Relaxed structures: YNbO4

Biaxial strain was applied to YNbO4 in the (010) plane. Positive strain is tensile. Indices refer to the conventional cell of the ordered crystal (P2/c). The atoms and the rest of the lattice relaxed, so that the only stress is the imposed one.

YNbO4 (P2/c), relaxed in RPBE (SIESTA):
{"group": "P2/c", "cell": {"a": 5.168, "b": 5.566, "c": 5.375, "beta": 95.72}, "sites": [["Nb", "2e", 0, 0.2012, 0.25], ["O", "4g", 0.2351, 0.0642, 0.0146], ["O", "4g", 0.2477, 0.4142, 0.4037], ["Y", "2f", 0.5, 0.2594, 0.75]]}

YNbO4 (P2/c), -2% biaxial strain in the (010) plane, relaxed in PBEsol (VASP):
{"group": "P2/c", "cell": {"a": 4.988, "b": 5.499, "c": 5.175, "beta": 96.11}, "sites": [["Nb", "2e", 0, 0.1995, 0.25], ["O", "4g", 0.238, 0.0594, 0.0129], ["O", "4g", 0.2486, 0.4199, 0.4044], ["Y", "2f", 0.5, 0.2615, 0.75]]}

YNbO4 (P2/c), -2% biaxial strain in the (010) plane, relaxed in RPBE (SIESTA):
{"group": "P2/c", "cell": {"a": 5.065, "b": 5.695, "c": 5.267, "beta": 95.72}, "sites": [["Nb", "2e", 0, 0.1973, 0.25], ["O", "4g", 0.2352, 0.067, 0.0058], ["O", "4g", 0.2486, 0.4093, 0.4042], ["Y", "2f", 0.5, 0.2626, 0.75]]}

YNbO4 (P2/c), -1% biaxial strain in the (010) plane, relaxed in PBEsol (VASP):
{"group": "P2/c", "cell": {"a": 5.039, "b": 5.446, "c": 5.228, "beta": 96.11}, "sites": [["Nb", "2e", 0, 0.2005, 0.25], ["O", "4g", 0.2371, 0.059, 0.0151], ["O", "4g", 0.2485, 0.421, 0.4041], ["Y", "2f", 0.5, 0.2606, 0.75]]}

YNbO4 (P2/c), -1% biaxial strain in the (010) plane, relaxed in RPBE (SIESTA):
{"group": "P2/c", "cell": {"a": 5.117, "b": 5.629, "c": 5.321, "beta": 95.72}, "sites": [["Nb", "2e", 0, 0.1995, 0.25], ["O", "4g", 0.2352, 0.0658, 0.0102], ["O", "4g", 0.2482, 0.4117, 0.4043], ["Y", "2f", 0.5, 0.2607, 0.75]]}

YNbO4 (P2/c), +1% biaxial strain in the (010) plane, relaxed in PBEsol (VASP):
{"group": "P2/c", "cell": {"a": 5.141, "b": 5.345, "c": 5.333, "beta": 96.11}, "sites": [["Nb", "2e", 0, 0.2023, 0.25], ["O", "4g", 0.2355, 0.0572, 0.0204], ["O", "4g", 0.2481, 0.4236, 0.4019], ["Y", "2f", 0.5, 0.259, 0.75]]}

YNbO4 (P2/c), +1% biaxial strain in the (010) plane, relaxed in RPBE (SIESTA):
{"group": "P2/c", "cell": {"a": 5.22, "b": 5.507, "c": 5.428, "beta": 95.72}, "sites": [["Nb", "2e", 0, 0.2028, 0.25], ["O", "4g", 0.235, 0.062, 0.0194], ["O", "4g", 0.2471, 0.417, 0.4025], ["Y", "2f", 0.5, 0.2582, 0.75]]}

YNbO4 (P2/c), +2% biaxial strain in the (010) plane, relaxed in PBEsol (VASP):
{"group": "P2/c", "cell": {"a": 5.192, "b": 5.297, "c": 5.386, "beta": 96.11}, "sites": [["Nb", "2e", 0, 0.203, 0.75], ["O", "4g", 0.2347, 0.0556, 0.5236], ["O", "4g", 0.2477, 0.4254, 0.9001], ["Y", "2f", 0.5, 0.2585, 0.25]]}

YNbO4 (P2/c), +2% biaxial strain in the (010) plane, relaxed in RPBE (SIESTA):
{"group": "P2/c", "cell": {"a": 5.272, "b": 5.447, "c": 5.482, "beta": 95.72}, "sites": [["Nb", "2e", 0, 0.2047, 0.75], ["O", "4g", 0.2351, 0.0588, 0.5256], ["O", "4g", 0.2463, 0.4205, 0.9009], ["Y", "2f", 0.5, 0.2571, 0.25]]}

YNbO4 (P2/c), +2% biaxial strain in the (010) plane, other dimensions held, relaxed in PBEsol (VASP):
{"group": "P2/c", "cell": {"a": 5.192, "b": 5.395, "c": 5.386, "beta": 96.11}, "sites": [["Nb", "2e", 0, 0.2003, 0.25], ["O", "4g", 0.2339, 0.0583, 0.0195], ["O", "4g", 0.2484, 0.4194, 0.3989], ["Y", "2f", 0.5, 0.2596, 0.75]]}

YNbO4 (P2/c), +2% biaxial strain in the (010) plane, other dimensions held, relaxed in RPBE (SIESTA):
{"group": "P2/c", "cell": {"a": 5.272, "b": 5.569, "c": 5.482, "beta": 95.72}, "sites": [["Nb", "2e", 0, 0.2012, 0.25], ["O", "4g", 0.2332, 0.0647, 0.0176], ["O", "4g", 0.247, 0.4118, 0.4015], ["Y", "2f", 0.5, 0.258, 0.75]]}
